Relaxed structures: Al4C3

A uniaxial stress strained Al4C3 along [11-20]. Positive strain is tensile. The atoms and the rest of the lattice relaxed, so that the only stress is the imposed one.

Al4C3 (R-3m), -2.4% uniaxial strain along [11-20], relaxed in r2SCAN (VASP):
{"group": "C2/m", "cell": {"a": 5.823, "b": 3.254, "c": 8.557, "beta": 103.34}, "sites": [["Al", "4i", 0.1271, 0, 0.3905], ["Al", "4i", 0.2038, 0.5, 0.1195], ["C", "2a", 0, 0, 0], ["C", "4i", 0.2157, 0, 0.6506]]}

Al4C3 (R-3m), -2.4% uniaxial strain along [11-20], relaxed in PBEsol (VASP):
{"group": "C2/m", "cell": {"a": 5.833, "b": 3.259, "c": 8.578, "beta": 103.31}, "sites": [["Al", "4i", 0.1268, 0, 0.3899], ["Al", "4i", 0.2041, 0.5, 0.1196], ["C", "2a", 0, 0, 0], ["C", "4i", 0.2155, 0, 0.6504]]}

Al4C3 (R-3m), -1.2% uniaxial strain along [11-20], relaxed in r2SCAN (VASP):
{"group": "C2/m", "cell": {"a": 5.799, "b": 3.294, "c": 8.543, "beta": 103.19}, "sites": [["Al", "4i", 0.1287, 0, 0.3905], ["Al", "4i", 0.2052, 0.5, 0.1195], ["C", "2a", 0, 0, 0], ["C", "4i", 0.2162, 0, 0.6504]]}

Al4C3 (R-3m), -1.2% uniaxial strain along [11-20], relaxed in PBEsol (VASP):
{"group": "C2/m", "cell": {"a": 5.808, "b": 3.299, "c": 8.563, "beta": 103.17}, "sites": [["Al", "4i", 0.1284, 0, 0.3899], ["Al", "4i", 0.2053, 0.5, 0.1196], ["C", "2a", 0, 0, 0], ["C", "4i", 0.2161, 0, 0.6502]]}

Al4C3 (R-3m), +1.2% uniaxial strain along [11-20], relaxed in r2SCAN (VASP):
{"group": "C2/m", "cell": {"a": 5.753, "b": 3.374, "c": 8.514, "beta": 102.9}, "sites": [["Al", "4i", 0.1317, 0, 0.3906], ["Al", "4i", 0.2078, 0.5, 0.1195], ["C", "2a", 0, 0, 0], ["C", "4i", 0.2172, 0, 0.6499]]}

Al4C3 (R-3m), +1.2% uniaxial strain along [11-20], relaxed in PBEsol (VASP):
{"group": "C2/m", "cell": {"a": 5.758, "b": 3.379, "c": 8.535, "beta": 102.9}, "sites": [["Al", "4i", 0.1315, 0, 0.3899], ["Al", "4i", 0.2077, 0.5, 0.1195], ["C", "2a", 0, 0, 0], ["C", "4i", 0.2172, 0, 0.6497]]}

Al4C3 (R-3m), +2.4% uniaxial strain along [11-20], relaxed in r2SCAN (VASP):
{"group": "C2/m", "cell": {"a": 5.731, "b": 3.414, "c": 8.499, "beta": 102.77}, "sites": [["Al", "4i", 0.1332, 0, 0.3906], ["Al", "4i", 0.2092, 0.5, 0.1195], ["C", "2a", 0, 0, 0], ["C", "4i", 0.2177, 0, 0.6496]]}

Al4C3 (R-3m), +2.4% uniaxial strain along [11-20], relaxed in PBEsol (VASP):
{"group": "C2/m", "cell": {"a": 5.735, "b": 3.419, "c": 8.52, "beta": 102.77}, "sites": [["Al", "4i", 0.1331, 0, 0.3899], ["Al", "4i", 0.2089, 0.5, 0.1196], ["C", "2a", 0, 0, 0], ["C", "4i", 0.2179, 0, 0.6494]]}

Al4C3 (R-3m), +2.4% uniaxial strain along [11-20], other dimensions held, relaxed in r2SCAN (VASP):
{"group": "C2/m", "cell": {"a": 5.775, "b": 3.414, "c": 8.528, "beta": 103.05}, "sites": [["Al", "4i", 0.1323, 0, 0.3907], ["Al", "4i", 0.2088, 0.5, 0.1196], ["C", "2a", 0, 0, 0], ["C", "4i", 0.2177, 0, 0.6496]]}

Al4C3 (R-3m), +2.4% uniaxial strain along [11-20], other dimensions held, relaxed in PBEsol (VASP):
{"group": "C2/m", "cell": {"a": 5.783, "b": 3.419, "c": 8.549, "beta": 103.03}, "sites": [["Al", "4i", 0.132, 0, 0.3899], ["Al", "4i", 0.2086, 0.5, 0.1196], ["C", "2a", 0, 0, 0], ["C", "4i", 0.2177, 0, 0.6493]]}
